Tetragonal Hf2MnAu9 from first principles

Hf2MnAu9 was modelled from Nb2MnPt9 (P4/mmm) by replacing Pt by Au, then replacing Nb by Hf.

How was it computed?
PBEsol: plane-wave DFT, gave the structure
PET-OMat-S: machine-learned potential, relaxed for itself
r2SCAN: meta-GGA DFT, relaxed for itself

Computing times, on virtual CPUs of a shared AMD EPYC server
Method | k-points | One run
PBEsol | 7×7×3 | 71 s on 1 CPU
r2SCAN | 7×7×3 | 78 s on 1 CPU
PET-OMat-S | n/a | under 1 s on 1 CPU
PBEsol+DMFT (w2dynamics) | 8×8×4 | not given
One run is the wall time to compute the 12-atom cell from scratch, at fixed geometry with those k-points, plus any analysis of its bands, orbitals and charges, which differs between methods. DMFT's k-points and times are for primitive cells, which can have fewer atoms, and one run covers its bands and all the iterations of its loop.

PBEsol: This metal's shear constants change too much with the k-mesh or smearing to give. The formation energy's elemental references include antiferromagnetic fcc Mn. Bulk Hf2MnAu9 was computed with parallel spins. At its relaxed geometry under PBEsol, the lower of two antiparallel starts ends within 15 meV per magnetic atom, so the true order is left open.

What does the calculation predict?
Method | Formation energy (eV/atom) | Spin moment per atom (μB) | Volume per atom (Å³) | Bulk modulus (GPa)
PBEsol | −0.153 | 0.39 | 17.53 | 159
PET-OMat-S | −0.182 | n/a | 18.30 | 130
r2SCAN | −0.211 | 0.41 | 18.04 | n/a

It has no band gap in PBEsol, and the states at the Fermi level are mainly Hf d and Au d. Dynamical mean-field theory (PBEsol+DMFT in w2dynamics; U = 6 eV and J = 0.76 eV on Mn d) describes the paramagnet at 600 K. Such results depend on U and J. The paramagnet is a metal whose carriers scatter strongly off the large moments of Mn, so no mass enhancement is given. It has unscreened d moments of up to 3.8 μB.

What is known of its stability?
At 0 K, PBEsol finds no imaginary vibration at the zone centre, though r2SCAN finds a vibration that is very soft or unstable.

Where are the atoms?
The crystal is tetragonal (P4/mmm). Its primitive cell in extended XYZ format, in Å:
12
Lattice="4.1783 0 0 0 4.1783 0 0 0 12.0471" pbc="T T T"
Mn 0 0 0
Hf 0 0 3.947
Hf 0 0 8.1
Au 2.089 2.089 0
Au 0 2.089 6.024
Au 2.089 0 6.024
Au 2.089 2.089 3.999
Au 2.089 2.089 8.048
Au 0 2.089 1.959
Au 0 2.089 10.088
Au 2.089 0 1.959
Au 2.089 0 10.088